Relaxed structures: ScTiHf2Pd12

A uniaxial stress strained ScTiHf2Pd12 along [100]. Positive strain is tensile. Indices refer to the conventional cell of the ordered crystal (I4/mmm). On the tetragonal axes of the simpler crystal in which Ti and Sc aren't told apart, [100] is of the type <110>. The atoms and the rest of the lattice relaxed, so that the only stress is the imposed one.

ScTiHf2Pd12 (I4/mmm), relaxed in SOGGA (VASP):
{"group": "I4/mmm", "cell": {"a": 5.536, "c": 15.643}, "sites": [["Hf", "4e", 0, 0, 0.2503], ["Pd", "4c", 0, 0.5, 0], ["Pd", "4d", 0, 0.5, 0.25], ["Pd", "16m", 0.2474, 0.2474, 0.124], ["Sc", "2b", 0, 0, 0.5], ["Ti", "2a", 0, 0, 0]]}

ScTiHf2Pd12 (I4/mmm), -0.5% uniaxial strain along [100], relaxed in r2SCAN (VASP):
{"group": "Immm", "cell": {"a": 5.57, "b": 5.6, "c": 15.855}, "sites": [["Hf", "4i", 0, 0, 0.2502], ["Pd", "2b", 0, 0.5, 0.5], ["Pd", "2d", 0, 0.5, 0], ["Pd", "4j", 0, 0.5, 0.2499], ["Pd", "16o", 0.2476, 0.2474, 0.1243], ["Sc", "2c", 0, 0, 0.5], ["Ti", "2a", 0, 0, 0]]}

ScTiHf2Pd12 (I4/mmm), -0.5% uniaxial strain along [100], relaxed in PBEsol (VASP):
{"group": "Immm", "cell": {"a": 5.526, "b": 5.556, "c": 15.73}, "sites": [["Hf", "4i", 0, 0, 0.2503], ["Pd", "2b", 0, 0.5, 0.5], ["Pd", "2d", 0, 0.5, 0], ["Pd", "4j", 0, 0.5, 0.2499], ["Pd", "16o", 0.2476, 0.2474, 0.1241], ["Sc", "2c", 0, 0, 0.5], ["Ti", "2a", 0, 0, 0]]}

ScTiHf2Pd12 (I4/mmm), -0.5% uniaxial strain along [100], relaxed in SOGGA (VASP):
{"group": "Immm", "cell": {"a": 5.508, "b": 5.538, "c": 15.681}, "sites": [["Hf", "4i", 0, 0, 0.2503], ["Pd", "2b", 0, 0.5, 0.5], ["Pd", "2d", 0, 0.5, 0], ["Pd", "4j", 0, 0.5, 0.2499], ["Pd", "16o", 0.2476, 0.2474, 0.1241], ["Sc", "2c", 0, 0, 0.5], ["Ti", "2a", 0, 0, 0]]}

ScTiHf2Pd12 (I4/mmm), -1% uniaxial strain along [100], relaxed in r2SCAN (VASP):
{"group": "Immm", "cell": {"a": 5.542, "b": 5.602, "c": 15.894}, "sites": [["Hf", "4i", 0, 0, 0.2502], ["Pd", "2b", 0, 0.5, 0.5], ["Pd", "2d", 0, 0.5, 0], ["Pd", "4j", 0, 0.5, 0.2499], ["Pd", "16o", 0.2477, 0.2474, 0.1243], ["Sc", "2c", 0, 0, 0.5], ["Ti", "2a", 0, 0, 0]]}

ScTiHf2Pd12 (I4/mmm), -1% uniaxial strain along [100], relaxed in PBEsol (VASP):
{"group": "Immm", "cell": {"a": 5.498, "b": 5.559, "c": 15.767}, "sites": [["Hf", "4i", 0, 0, 0.2502], ["Pd", "2b", 0, 0.5, 0.5], ["Pd", "2d", 0, 0.5, 0], ["Pd", "4j", 0, 0.5, 0.2499], ["Pd", "16o", 0.2477, 0.2474, 0.1241], ["Sc", "2c", 0, 0, 0.5], ["Ti", "2a", 0, 0, 0]]}

ScTiHf2Pd12 (I4/mmm), -1% uniaxial strain along [100], relaxed in SOGGA (VASP):
{"group": "Immm", "cell": {"a": 5.48, "b": 5.54, "c": 15.718}, "sites": [["Hf", "4i", 0, 0, 0.2503], ["Pd", "2b", 0, 0.5, 0.5], ["Pd", "2d", 0, 0.5, 0], ["Pd", "4j", 0, 0.5, 0.2499], ["Pd", "16o", 0.2478, 0.2474, 0.1241], ["Sc", "2c", 0, 0, 0.5], ["Ti", "2a", 0, 0, 0]]}

ScTiHf2Pd12 (I4/mmm), -1.5% uniaxial strain along [100], relaxed in r2SCAN (VASP):
{"group": "Immm", "cell": {"a": 5.514, "b": 5.605, "c": 15.931}, "sites": [["Hf", "4i", 0, 0, 0.2502], ["Pd", "2b", 0, 0.5, 0.5], ["Pd", "2d", 0, 0.5, 0], ["Pd", "4j", 0, 0.5, 0.2498], ["Pd", "16o", 0.2479, 0.2474, 0.1243], ["Sc", "2c", 0, 0, 0.5], ["Ti", "2a", 0, 0, 0]]}

ScTiHf2Pd12 (I4/mmm), -1.5% uniaxial strain along [100], relaxed in PBEsol (VASP):
{"group": "Immm", "cell": {"a": 5.471, "b": 5.561, "c": 15.803}, "sites": [["Hf", "4i", 0, 0, 0.2502], ["Pd", "2b", 0, 0.5, 0.5], ["Pd", "2d", 0, 0.5, 0], ["Pd", "4j", 0, 0.5, 0.2498], ["Pd", "16o", 0.2479, 0.2474, 0.1241], ["Sc", "2c", 0, 0, 0.5], ["Ti", "2a", 0, 0, 0]]}

ScTiHf2Pd12 (I4/mmm), -1.5% uniaxial strain along [100], relaxed in SOGGA (VASP):
{"group": "Immm", "cell": {"a": 5.453, "b": 5.542, "c": 15.755}, "sites": [["Hf", "4i", 0, 0, 0.2502], ["Pd", "2b", 0, 0.5, 0.5], ["Pd", "2d", 0, 0.5, 0], ["Pd", "4j", 0, 0.5, 0.2498], ["Pd", "16o", 0.2479, 0.2474, 0.1241], ["Sc", "2c", 0, 0, 0.5], ["Ti", "2a", 0, 0, 0]]}

ScTiHf2Pd12 (I4/mmm), -1.5% uniaxial strain along [100], other dimensions held, relaxed in r2SCAN (VASP):
{"group": "Immm", "cell": {"a": 5.514, "b": 5.598, "c": 15.818}, "sites": [["Hf", "4i", 0, 0, 0.2502], ["Pd", "2b", 0, 0.5, 0.5], ["Pd", "2d", 0, 0.5, 0], ["Pd", "4j", 0, 0.5, 0.2498], ["Pd", "16o", 0.2478, 0.2474, 0.1242], ["Sc", "2c", 0, 0, 0.5], ["Ti", "2a", 0, 0, 0]]}

ScTiHf2Pd12 (I4/mmm), -1.5% uniaxial strain along [100], other dimensions held, relaxed in PBEsol (VASP):
{"group": "Immm", "cell": {"a": 5.471, "b": 5.554, "c": 15.692}, "sites": [["Hf", "4i", 0, 0, 0.2503], ["Pd", "2b", 0, 0.5, 0.5], ["Pd", "2d", 0, 0.5, 0], ["Pd", "4j", 0, 0.5, 0.2498], ["Pd", "16o", 0.2478, 0.2474, 0.124], ["Sc", "2c", 0, 0, 0.5], ["Ti", "2a", 0, 0, 0]]}

ScTiHf2Pd12 (I4/mmm), -1.5% uniaxial strain along [100], other dimensions held, relaxed in SOGGA (VASP):
{"group": "Immm", "cell": {"a": 5.453, "b": 5.536, "c": 15.643}, "sites": [["Hf", "4i", 0, 0, 0.2503], ["Pd", "2b", 0, 0.5, 0.5], ["Pd", "2d", 0, 0.5, 0], ["Pd", "4j", 0, 0.5, 0.2498], ["Pd", "16o", 0.2479, 0.2474, 0.124], ["Sc", "2c", 0, 0, 0.5], ["Ti", "2a", 0, 0, 0]]}
